Relaxed structures: Mg2Cd5S5Se2

The amount of Cl in Mg2Cd5S5Se2 was varied, by putting it in place of one S atom (site 5 of 5) in cells of 28 and 14 atoms. In each cell the atoms and the lattice relaxed.

Cl substituting for S (site 5 of 5) in Mg2Cd5S5Se2 (Cm), 10% Cl, relaxed in r2SCAN (VASP):
28
Lattice="6.9437 2.0927 0.0268 -0.0092 8.4012 -0.0056 -1.2076 -4.2075 12.4978" pbc="T T T"
S 4.563 2.101 0.378
Cl 4.604 6.303 0.354
Cd 3.886 4.028 1.902
Cd 3.9 8.579 1.905
Se 1.292 -0.019 2.017
Se 1.261 4.206 2.022
Cd 0.621 2.083 3.509
Cd 0.63 6.306 3.525
S 5.083 4.193 4.114
S 5.087 8.388 4.115
Cd 4.525 2.091 5.493
Cd 4.506 6.29 5.476
Se 1.884 2.093 5.837
Se 1.878 6.296 5.844
Cd 1.2 -0.006 7.288
Cd 1.184 4.195 7.276
S 5.627 2.089 7.819
S 5.613 6.284 7.804
Mg 5.05 -0.015 8.97
Mg 5.021 4.188 8.962
S 2.623 -0.029 9.442
S 2.601 4.213 9.434
Cd 1.789 2.09 10.51
Cd 1.896 -2.108 10.756
S -0.657 -2.107 11.088
S -0.69 2.093 11.092
Mg -1.145 -0.018 12.268
Mg 5.734 6.299 12.316

Cl substituting for S (site 5 of 5) in Mg2Cd5S5Se2 (Cm), 10% Cl, relaxed in PBEsol (VASP):
28
Lattice="6.8961 2.082 0.0242 -0.0112 8.3653 -0.0053 -1.2028 -4.1889 12.402" pbc="T T T"
S 4.514 2.089 0.377
Cl 4.536 6.273 0.367
Cd 3.853 4.006 1.884
Cd 3.866 8.541 1.888
Se 1.281 -0.02 2.028
Se 1.25 4.189 2.034
Cd 0.616 2.074 3.493
Cd 0.622 6.278 3.514
S 5.047 4.174 4.075
S 5.048 8.35 4.079
Cd 4.494 2.081 5.428
Cd 4.473 6.26 5.414
Se 1.878 2.086 5.798
Se 1.87 6.27 5.81
Cd 1.197 -0.002 7.232
Cd 1.182 4.176 7.223
S 5.596 2.08 7.725
S 5.581 6.256 7.713
Mg 5.015 -0.015 8.878
Mg 4.987 4.169 8.875
S 2.593 -0.029 9.374
S 2.57 4.197 9.369
Cd 1.781 2.081 10.435
Cd 1.878 -2.097 10.67
S -0.648 -2.097 10.998
S -0.678 2.083 11.006
Mg -1.153 -0.018 12.182
Mg 5.691 6.271 12.222

Cl substituting for S (site 5 of 5) in Mg2Cd5S5Se2 (Cm), 20% Cl, relaxed in r2SCAN (VASP):
14
Lattice="0 -4.1797 0 -6.9073 2.0899 0.0063 1.2679 0 -12.8735" pbc="T T T"
Cl -1.068 0 -12.841
Se -4.475 -2.09 -10.768
Cd -1.758 -2.09 -10.726
Cd -5.106 0 -9.251
S -0.589 -2.09 -8.403
Cd -1.154 0 -7.075
Se -3.809 0 -6.904
Cd -4.494 -2.09 -5.47
S -0.041 0 -4.747
Mg -0.632 -2.09 -3.602
S -3.079 -2.09 -3.295
Cd -3.885 0 -2.133
S -6.319 0 -1.428
Mg -6.839 -2.09 -0.206

Cl substituting for S (site 5 of 5) in Mg2Cd5S5Se2 (Cm), 20% Cl, relaxed in PBEsol (VASP):
14
Lattice="0 -4.1836 0 -6.8855 2.0918 -0.0147 1.2249 0 -12.6405" pbc="T T T"
Cl -1.137 0 -12.486
Se -4.453 -2.092 -10.573
Cd -1.792 -2.092 -10.592
Cd -5.081 0 -9.086
S -0.609 -2.092 -8.337
Cd -1.169 0 -7.022
Se -3.799 0 -6.772
Cd -4.484 -2.092 -5.361
S -0.06 0 -4.719
Mg -0.654 -2.092 -3.58
S -3.094 -2.092 -3.199
Cd -3.886 0 -2.066
S -6.326 0 -1.425
Mg -6.828 -2.092 -0.216
